Relaxed structures: WTaSeTe3

In WTaSeTe3, one W atom in 4 was replaced by V or In. All runs used one cell of 24 atoms, in which the atoms and the lattice relaxed.

WTaSeTe3 (P3m1), relaxed in rev-vdW-DF2 (VASP):
{"group": "P3m1", "cell": {"a": 3.538, "c": 13.791}, "sites": [["Se", "1c", "2/3", "1/3", 0.1246], ["Ta", "1c", "2/3", "1/3", 0.7544], ["Te", "1a", 0, 0, 0.6172], ["Te", "1a", 0, 0, 0.8914], ["Te", "1c", "2/3", "1/3", 0.3729], ["W", "1a", 0, 0, 0.2396]]}

V substituting for W in WTaSeTe3 (P3m1), 1 in 4, relaxed in rev-vdW-DF2 (VASP):
{"group": "P3m1", "cell": {"a": 7.099, "c": 13.637}, "sites": [["Se", "1b", "1/3", "2/3", 0.8755], ["Se", "3d", 0.3278, 0.1639, 0.873], ["Ta", "1b", "1/3", "2/3", 0.2458], ["Ta", "3d", 0.3525, 0.1762, 0.2462], ["Te", "1a", 0, 0, 0.1153], ["Te", "1a", 0, 0, 0.3763], ["Te", "1b", "1/3", "2/3", 0.6273], ["Te", "3d", 0.0012, 0.5006, 0.1048], ["Te", "3d", 0.0016, 0.5008, 0.3868], ["Te", "3d", 0.3292, 0.1646, 0.6278], ["V", "1a", 0, 0, 0.7606], ["W", "3d", 0.5003, 0.0005, 0.761]]}

In substituting for W in WTaSeTe3 (P3m1), 1 in 4, relaxed in rev-vdW-DF2 (VASP):
{"group": "P3m1", "cell": {"a": 7.256, "c": 13.587}, "sites": [["In", "1a", 0, 0, 0.7774], ["Se", "1b", "1/3", "2/3", 0.8694], ["Se", "3d", 0.3635, 0.1817, 0.8803], ["Ta", "1b", "1/3", "2/3", 0.2458], ["Ta", "3d", 0.353, 0.1765, 0.2453], ["Te", "1a", 0, 0, 0.1167], ["Te", "1a", 0, 0, 0.3736], ["Te", "1b", "1/3", "2/3", 0.6272], ["Te", "3d", 0.0022, 0.5011, 0.3845], ["Te", "3d", 0.0027, 0.5014, 0.1068], ["Te", "3d", 0.3477, 0.1738, 0.6217], ["W", "3d", 0.5037, 0.0074, 0.7581]]}
